Relaxed structures: YAgZrS4

One point defect at a time was put into YAgZrS4: S vacancy (next to 1 Ag, 1 Y and 2 Zr); Y vacancy; H interstitial. The perfect cell has 28 atoms. Its lattice was held, and the atoms relaxed.

A neutral S vacancy (next to 1 Ag, 1 Y and 2 Zr) in YAgZrS4 (Imma), 28-atom cell, relaxed in r2SCAN:
27
Lattice="-7.6141 0 0 0 -7.8945 0 0 0 11.0235" pbc="T T T"
Y -0.003 -0.14 0.002
Y -0.003 -4.116 0.077
S -5.779 -2.132 0.26
S -1.84 -2.132 0.26
Ag -3.81 -5.869 1.38
S -0.003 -0.312 2.749
S -3.81 -3.773 2.802
Zr -5.666 -1.928 2.788
Zr -1.954 -1.928 2.788
S -3.81 -0.189 2.791
Ag -0.003 -4.13 3.327
S -5.664 -2.044 5.327
S -1.955 -2.044 5.327
Y -3.81 -4.036 5.535
Y -3.81 -0.02 5.565
S -5.696 -5.971 5.722
S -1.924 -5.971 5.722
Ag -0.003 -2.056 6.961
Zr -5.718 -5.989 8.241
Zr -1.901 -5.989 8.241
S -3.81 -7.774 8.28
S -0.003 -7.772 8.298
S -3.81 -4.224 8.286
S -0.003 -4.206 8.373
Ag -3.81 -2.051 9.665
S -5.776 -6.054 10.845
S -1.843 -6.054 10.845

A neutral S vacancy (next to 1 Ag, 1 Y and 2 Zr) in YAgZrS4 (Imma), 28-atom cell, relaxed in PBEsol:
27
Lattice="-7.5102 0 0 0 -7.7859 0 0 0 10.8786" pbc="T T T"
Y -0.003 -4.087 0.112
S -5.682 -2.123 0.242
S -1.833 -2.123 0.242
Ag -3.758 -5.799 1.375
S -0.003 -0.285 2.704
S -3.758 -0.165 2.736
S -3.758 -3.735 2.752
Zr -5.588 -1.899 2.751
Zr -1.927 -1.899 2.751
Ag -0.003 -4.057 3.328
S -5.608 -2.004 5.27
S -1.908 -2.004 5.27
Y -3.758 -3.969 5.463
Y -3.758 -0.004 5.482
S -5.639 -5.875 5.627
S -1.877 -5.875 5.627
Ag -0.003 -2.04 6.881
Zr -5.641 -5.902 8.132
Zr -1.874 -5.902 8.132
S -3.758 -7.684 8.175
S -0.003 -7.679 8.162
S -3.758 -4.146 8.19
S -0.003 -4.126 8.279
Ag -3.758 -2.017 9.53
S -5.677 -5.991 10.709
S -1.838 -5.991 10.709
Y -0.003 -0.165 10.86

A neutral Y vacancy in YAgZrS4 (Imma), 28-atom cell, relaxed in r2SCAN:
{"group": "P2/m", "cell": {"a": 7.894, "b": 7.614, "c": 11.024, "beta": 90.0}, "sites": [["Ag", "2m", 0.2603, 0, 0.6321], ["Ag", "2n", 0.2446, 0.5, 0.8838], ["S", "2m", 0.024, 0, 0.2499], ["S", "2m", 0.47, 0, 0.2459], ["S", "2n", 0.0249, 0.5, 0.2528], ["S", "2n", 0.4774, 0.5, 0.2513], ["S", "4o", 0.2483, 0.2448, 0.0207], ["S", "4o", 0.2507, 0.2566, 0.4844], ["Y", "1a", 0, 0, 0], ["Y", "1f", 0, 0.5, 0.5], ["Y", "1h", 0.5, 0.5, 0.5], ["Zr", "4o", 0.2539, 0.2466, 0.2465]]}

A neutral Y vacancy in YAgZrS4 (Imma), 28-atom cell, relaxed in PBEsol:
{"group": "P2/m", "cell": {"a": 7.786, "b": 7.51, "c": 10.879, "beta": 90.0}, "sites": [["Ag", "2m", 0.2589, 0, 0.6326], ["Ag", "2n", 0.2454, 0.5, 0.8819], ["S", "2m", 0.0217, 0, 0.2511], ["S", "2m", 0.4727, 0, 0.2469], ["S", "2n", 0.0228, 0.5, 0.2512], ["S", "2n", 0.4798, 0.5, 0.25], ["S", "4o", 0.2503, 0.2451, 0.0194], ["S", "4o", 0.2506, 0.2543, 0.4854], ["Y", "1a", 0, 0, 0], ["Y", "1f", 0, 0.5, 0.5], ["Y", "1h", 0.5, 0.5, 0.5], ["Zr", "4o", 0.2541, 0.2465, 0.2464]]}

A neutral H interstitial in YAgZrS4 (Imma), 28-atom cell, relaxed in r2SCAN:
29
Lattice="-7.6141 0 0 0 -7.8945 0 0 0 11.0235" pbc="T T T"
S -5.815 -1.974 0.154
S -1.824 -1.974 0.196
Ag -3.786 -5.921 1.442
S -3.787 -3.739 2.749
S -0.006 -3.744 2.7
Zr -5.703 -1.974 2.75
S -3.787 -0.208 2.749
S -0.006 -0.203 2.7
Zr -1.892 -1.974 2.901
Ag -0.033 -5.921 4.024
S -5.666 -1.974 5.285
S -1.966 -1.974 5.378
Y -3.83 -7.871 5.478
Y -3.83 -3.971 5.478
S -5.69 -5.921 5.653
S -1.963 -5.921 5.675
Ag -7.561 -1.974 6.956
S -3.819 -7.677 8.197
Zr -5.731 -5.921 8.2
Zr -1.89 -5.921 8.229
S -3.819 -4.165 8.197
S -0.007 -7.706 8.273
S -0.007 -4.136 8.273
Ag -4.566 -1.974 9.019
H -3.081 -1.974 10.706
S -5.72 -5.921 10.794
S -1.857 -5.921 10.805
Y -7.576 -7.816 10.998
Y -7.576 -4.026 10.998

A neutral H interstitial in YAgZrS4 (Imma), 28-atom cell, relaxed in PBEsol:
29
Lattice="-7.5102 0 0 0 -7.7859 0 0 0 10.8786" pbc="T T T"
S -5.714 -1.946 0.151
S -1.803 -1.946 0.194
Ag -3.739 -5.84 1.422
S -3.736 -3.708 2.7
S -0.004 -3.711 2.68
Zr -5.623 -1.946 2.716
S -3.736 -0.185 2.7
S -0.004 -0.182 2.68
Zr -1.869 -1.947 2.853
Ag -0.032 -5.839 3.971
S -5.606 -1.946 5.228
S -1.924 -1.946 5.321
Y -3.776 -7.764 5.407
Y -3.776 -3.915 5.407
S -5.629 -5.839 5.568
S -1.918 -5.839 5.592
Ag -7.459 -1.947 6.865
S -3.766 -7.581 8.103
Zr -5.662 -5.84 8.097
Zr -1.866 -5.839 8.127
S -3.766 -4.098 8.103
S -0.011 -7.619 8.154
S -0.011 -4.06 8.154
Ag -4.478 -1.946 8.922
H -3.061 -1.946 10.486
S -5.623 -5.839 10.66
S -1.849 -5.839 10.679
Y -7.474 -7.713 10.858
Y -7.474 -3.966 10.858
